Relaxed structures: BaMoP2O8

Biaxial strain was applied to BaMoP2O8 in the (001) plane. Positive strain is tensile. The atoms and the rest of the lattice relaxed, so that the only stress is the imposed one.

BaMoP2O8 (C2/m), spin-polarized, relaxed in PBEsol (VASP):
{"group": "C2/m", "cell": {"a": 8.37, "b": 5.268, "c": 7.726, "beta": 93.94}, "sites": [["Ba", "2a", 0, 0, 0], ["Mo", "2c", 0, 0, 0.5], ["O", "4i", 0.1895, 0.5, 0.1044], ["O", "4i", 0.2309, 0, 0.5652], ["O", "8j", 0.0295, 0.2599, 0.3124], ["P", "4i", 0.1353, 0.5, 0.2879]]}

BaMoP2O8 (C2/m), -0.8% biaxial strain in the (001) plane, spin-polarized, relaxed in PBEsol (VASP):
{"group": "C2/m", "cell": {"a": 8.303, "b": 5.226, "c": 7.782, "beta": 94.25}, "sites": [["Ba", "2a", 0, 0, 0], ["Mo", "2c", 0, 0, 0.5], ["O", "4i", 0.189, 0.5, 0.1062], ["O", "4i", 0.2328, 0, 0.5641], ["O", "8j", 0.0269, 0.2585, 0.3112], ["P", "4i", 0.1336, 0.5, 0.288]]}

BaMoP2O8 (C2/m), +0.8% biaxial strain in the (001) plane, spin-polarized, relaxed in PBEsol (VASP):
{"group": "C2/m", "cell": {"a": 8.437, "b": 5.31, "c": 7.672, "beta": 93.63}, "sites": [["Ba", "2a", 0, 0, 0], ["Mo", "2c", 0, 0, 0.5], ["O", "4i", 0.19, 0.5, 0.1024], ["O", "4i", 0.229, 0, 0.5665], ["O", "8j", 0.0322, 0.2613, 0.3136], ["P", "4i", 0.1368, 0.5, 0.2878]]}

BaMoP2O8 (C2/m), +1.6% biaxial strain in the (001) plane, spin-polarized, relaxed in PBEsol (VASP):
{"group": "C2/m", "cell": {"a": 8.504, "b": 5.352, "c": 7.619, "beta": 93.3}, "sites": [["Ba", "2a", 0, 0, 0], ["Mo", "2c", 0, 0, 0.5], ["O", "4i", 0.1903, 0.5, 0.1002], ["O", "4i", 0.2269, 0, 0.5682], ["O", "8j", 0.0349, 0.2625, 0.3147], ["P", "4i", 0.1385, 0.5, 0.2876]]}

BaMoP2O8 (C2/m), +1.6% biaxial strain in the (001) plane, other dimensions held, spin-polarized, relaxed in PBEsol (VASP):
{"group": "C2/m", "cell": {"a": 8.504, "b": 5.352, "c": 7.727, "beta": 94.0}, "sites": [["Ba", "2a", 0, 0, 0], ["Mo", "2c", 0, 0, 0.5], ["O", "4i", 0.1883, 0.5, 0.1043], ["O", "4i", 0.227, 0, 0.5682], ["O", "8j", 0.0343, 0.2617, 0.3154], ["P", "4i", 0.137, 0.5, 0.2889]]}
